Relaxed structures: Ce2SiGe

In Ce2SiGe, every Ce atom was replaced by La or Lu. Each began in the structure of Ce2SiGe, and the atoms and the lattice relaxed within its symmetry.

Lu2SiGe (Pmn21), held on the lattice of Ce2SiGe, relaxed in LDA (VASP):
{"group": "Pmn2_1", "cell": {"a": 3.863, "b": 8.155, "c": 5.682}, "sites": [["Ge", "2a", 0, 0.2064, 0.8582], ["Lu", "2a", 0, 0.0715, 0.3805], ["Lu", "2a", 0, 0.5674, 0.1178], ["Si", "2a", 0, 0.7066, 0.6435]]}
